Relaxed structures: MnV

Films of MnV with (110) faces were cut to different thicknesses. Each has the bulk's composition, and bare surfaces. The in-plane lattice was held at the bulk's, and all atoms relaxed.

The (110) surface of MnV (Pm-3m), 6.0 Å film, relaxed in PBEsol (VASP) (doubtful):
6
Lattice="2.8372 0 0 0 4.0124 0 0 0 17.0246" pbc="T T F"
V 1.419 0 6.517
Mn 0 2.006 6.612
Mn 0 0 8.512
V 1.419 2.006 8.512
Mn 0 2.006 10.412
V 1.419 0 10.507

The (110) surface of MnV (Pm-3m), 8.0 Å film, relaxed in PBEsol (VASP) (doubtful):
8
Lattice="2.8372 0 0 0 4.0124 0 0 0 19.0369" pbc="T T F"
V 1.419 0 6.513
Mn 0 2.006 6.634
Mn 0 0 8.512
V 1.419 2.006 8.496
V 1.419 0 10.541
Mn 0 2.006 10.525
Mn 0 0 12.403
V 1.419 2.006 12.523

The (110) surface of MnV (Pm-3m), 10.1 Å film, relaxed in PBEsol (VASP) (doubtful):
10
Lattice="2.8372 0 0 0 4.0124 0 0 0 21.0491" pbc="T T F"
V 1.419 0 6.522
Mn 0 2.006 6.643
Mn 0 0 8.515
V 1.419 2.006 8.501
V 1.419 0 10.525
Mn 0 2.006 10.525
Mn 0 0 12.534
V 1.419 2.006 12.548
Mn 0 2.006 14.406
V 1.419 0 14.528

The (110) surface of MnV (Pm-3m), 12.1 Å film, relaxed in PBEsol (VASP) (doubtful):
12
Lattice="2.8372 0 0 0 4.0124 0 0 0 23.0614" pbc="T T F"
V 1.419 0 6.527
Mn 0 2.006 6.644
Mn 0 0 8.519
V 1.419 2.006 8.502
V 1.419 0 10.527
Mn 0 2.006 10.53
Mn 0 0 12.532
V 1.419 2.006 12.534
Mn 0 2.006 14.543
V 1.419 0 14.559
Mn 0 0 16.418
V 1.419 2.006 16.535
